Relaxed structures: TaSnS4

Biaxial strain was applied to a sheet of TaSnS4 in its plane. Positive strain is tensile. Only the atoms relaxed in the strained cells.

A sheet of TaSnS4, relaxed in LDA (VASP):
6
Lattice="3.4733 0 0 0 6.3978 0 0 0 15.8967" pbc="T T F"
S 1.737 1.002 6.522
S 0 4.431 6.51
Ta 0 0 7.948
Sn 1.737 3.199 7.948
S 0 1.967 9.387
S 1.737 5.396 9.374

A sheet of TaSnS4, -1.2% biaxial strain in its plane, relaxed in PBE (GPAW):
6
Lattice="3.5225 0 0 0 6.4378 0 0 0 15.8967" pbc="T T F"
S 1.761 1.007 6.501
S 0 4.456 6.489
Ta 0 0 7.948
Sn 1.761 3.219 7.948
S 0 1.982 9.408
S 1.761 5.431 9.395

A sheet of TaSnS4, -1.2% biaxial strain in its plane, relaxed in LDA (VASP):
6
Lattice="3.4317 0 0 0 6.321 0 0 0 15.8967" pbc="T T F"
S 1.716 0.993 6.504
S 0 4.373 6.49
Ta 0 0 7.948
Sn 1.716 3.16 7.948
S 0 1.948 9.407
S 1.716 5.328 9.393

A sheet of TaSnS4, +1.2% biaxial strain in its plane, relaxed in PBE (GPAW):
6
Lattice="3.6081 0 0 0 6.5942 0 0 0 15.8967" pbc="T T F"
S 1.804 1.016 6.537
S 0 4.583 6.528
Ta 0 0 7.948
Sn 1.804 3.297 7.948
S 0 2.011 9.369
S 1.804 5.578 9.36

A sheet of TaSnS4, +1.2% biaxial strain in its plane, relaxed in LDA (VASP):
6
Lattice="3.515 0 0 0 6.4745 0 0 0 15.8967" pbc="T T F"
S 1.758 1.008 6.541
S 0 4.492 6.53
Ta 0 0 7.948
Sn 1.758 3.237 7.948
S 0 1.983 9.366
S 1.758 5.466 9.355

A sheet of TaSnS4, +2.4% biaxial strain in its plane, relaxed in PBE (GPAW):
6
Lattice="3.6508 0 0 0 6.6724 0 0 0 15.8967" pbc="T T F"
S 0 4.648 6.548
S 1.825 1.02 6.554
Ta 0 0 7.948
Sn 1.825 3.336 7.948
S 0 2.025 9.349
S 1.825 5.653 9.343

A sheet of TaSnS4, +2.4% biaxial strain in its plane, relaxed in LDA (VASP):
6
Lattice="3.5567 0 0 0 6.5513 0 0 0 15.8967" pbc="T T F"
S 1.778 1.014 6.56
S 0 4.554 6.551
Ta 0 0 7.948
Sn 1.778 3.276 7.948
S 0 1.998 9.345
S 1.778 5.538 9.336
